Relaxed structures: In9Ga3Se6TeS5

Biaxial strain was applied to In9Ga3Se6TeS5 in the (0001) plane. Positive strain is tensile. The atoms and the rest of the lattice relaxed, so that the only stress is the imposed one.

In9Ga3Se6TeS5 (P31m), -1% biaxial strain in the (0001) plane, relaxed in PBE+D3(BJ) (VASP):
{"group": "P31m", "cell": {"a": 6.715, "c": 16.748}, "sites": [["Ga", "1a", 0, 0, 0.6701], ["Ga", "2b", "1/3", "2/3", 0.6711], ["In", "1a", 0, 0, 0.8266], ["In", "2b", "1/3", "2/3", 0.8275], ["In", "3c", 0, 0.3361, 0.1621], ["In", "3c", 0, 0.3448, 0.3286], ["S", "1a", 0, 0, 0.0932], ["S", "2b", "1/3", "2/3", 0.0901], ["S", "2b", "1/3", "2/3", 0.4017], ["Se", "3c", 0, 0.3324, 0.909], ["Se", "3c", 0, 0.3351, 0.6025], ["Te", "1a", 0, 0, 0.4228]]}

In9Ga3Se6TeS5 (P31m), -2% biaxial strain in the (0001) plane, relaxed in PBE+D3(BJ) (VASP):
{"group": "P31m", "cell": {"a": 6.647, "c": 16.838}, "sites": [["Ga", "1a", 0, 0, 0.6704], ["Ga", "2b", "1/3", "2/3", 0.6716], ["In", "1a", 0, 0, 0.826], ["In", "2b", "1/3", "2/3", 0.827], ["In", "3c", 0, 0.3356, 0.1626], ["In", "3c", 0, 0.3432, 0.3281], ["S", "1a", 0, 0, 0.0923], ["S", "2b", "1/3", "2/3", 0.0899], ["S", "2b", "1/3", "2/3", 0.4017], ["Se", "3c", 0, 0.3323, 0.9094], ["Se", "3c", 0, 0.3352, 0.6023], ["Te", "1a", 0, 0, 0.4239]]}

In9Ga3Se6TeS5 (P31m), -3% biaxial strain in the (0001) plane, relaxed in PBE+D3(BJ) (VASP):
{"group": "P31m", "cell": {"a": 6.579, "c": 16.935}, "sites": [["Ga", "1a", 0, 0, 0.329], ["Ga", "2b", "1/3", "2/3", 0.3278], ["In", "1a", 0, 0, 0.1744], ["In", "2b", "1/3", "2/3", 0.1734], ["In", "3c", 0, 0.6587, 0.6726], ["In", "3c", 0, 0.6651, 0.837], ["S", "1a", 0, 0, 0.9087], ["S", "2b", "1/3", "2/3", 0.5986], ["S", "2b", "1/3", "2/3", 0.9104], ["Se", "3c", 0, 0.6648, 0.3977], ["Se", "3c", 0, 0.6677, 0.0902], ["Te", "1a", 0, 0, 0.5751]]}

In9Ga3Se6TeS5 (P31m), -3% biaxial strain in the (0001) plane, other dimensions held, relaxed in PBE+D3(BJ) (VASP):
{"group": "P31m", "cell": {"a": 6.579, "c": 16.644}, "sites": [["Ga", "1a", 0, 0, 0.3309], ["Ga", "2b", "1/3", "2/3", 0.3292], ["In", "1a", 0, 0, 0.1741], ["In", "2b", "1/3", "2/3", 0.1726], ["In", "3c", 0, 0.6558, 0.6711], ["In", "3c", 0, 0.6636, 0.8378], ["S", "1a", 0, 0, 0.9094], ["S", "2b", "1/3", "2/3", 0.5951], ["S", "2b", "1/3", "2/3", 0.9126], ["Se", "3c", 0, 0.6641, 0.4001], ["Se", "3c", 0, 0.6682, 0.0884], ["Te", "1a", 0, 0, 0.5742]]}
